Relaxed structures: AuCd

Films of AuCd with (11-20) faces were cut to different thicknesses. Each has the bulk's composition, and bare surfaces. Indices refer to the conventional cell of the ordered crystal (R-3m). On the cubic axes of the simpler crystal in which Cd and Au aren't told apart, (11-20) is of the type {110}. The in-plane lattice was held at the bulk's, and all atoms relaxed.

The (11-20) surface of AuCd (R-3m), 6.0 Å film, relaxed in PBEsol (VASP):
8
Lattice="4.9902 0.0138 0 -1.8225 4.8744 0 0 0 17.5197" pbc="T T F"
Cd -0.911 2.437 6.361
Au 2.495 0.007 6.877
Au 1.584 2.444 7.619
Cd 0 0 8.008
Cd -0.911 2.437 9.511
Au 2.495 0.007 9.901
Au 1.584 2.444 10.642
Cd 0 0 11.159

The (11-20) surface of AuCd (R-3m), 7.5 Å film, relaxed in PBEsol (VASP):
10
Lattice="4.9902 0.0138 0 -1.8225 4.8744 0 0 0 19.0263" pbc="T T F"
Cd -0.911 2.437 6.357
Au 2.495 0.007 6.685
Au 1.584 2.444 7.818
Cd 0 0 7.902
Au 2.495 0.007 9.513
Cd -0.911 2.437 9.513
Cd 0 0 11.124
Au 1.584 2.444 11.208
Au 2.495 0.007 12.341
Cd -0.911 2.437 12.669

The (11-20) surface of AuCd (R-3m), 9.0 Å film, relaxed in PBEsol (VASP):
12
Lattice="4.9902 0.0138 0 -1.8225 4.8744 0 0 0 20.5329" pbc="T T F"
Cd -0.911 2.437 6.424
Au 2.495 0.007 6.816
Au 1.584 2.444 7.781
Cd 0 0 7.963
Cd -0.911 2.437 9.472
Au 2.495 0.007 9.748
Au 1.584 2.444 10.785
Cd 0 0 11.061
Cd -0.911 2.437 12.57
Au 2.495 0.007 12.752
Au 1.584 2.444 13.717
Cd 0 0 14.109

The (11-20) surface of AuCd (R-3m), 10.5 Å film, relaxed in PBEsol (VASP):
14
Lattice="4.9902 0.0138 0 -1.8225 4.8744 0 0 0 22.0395" pbc="T T F"
Cd -0.911 2.437 6.376
Au 2.495 0.007 6.723
Au 1.584 2.444 7.8
Cd 0 0 7.903
Cd -0.911 2.437 9.482
Au 2.495 0.007 9.589
Cd 0 0 11.02
Au 1.584 2.444 11.02
Au 2.495 0.007 12.45
Cd -0.911 2.437 12.558
Cd 0 0 14.137
Au 1.584 2.444 14.24
Au 2.495 0.007 15.316
Cd -0.911 2.437 15.663
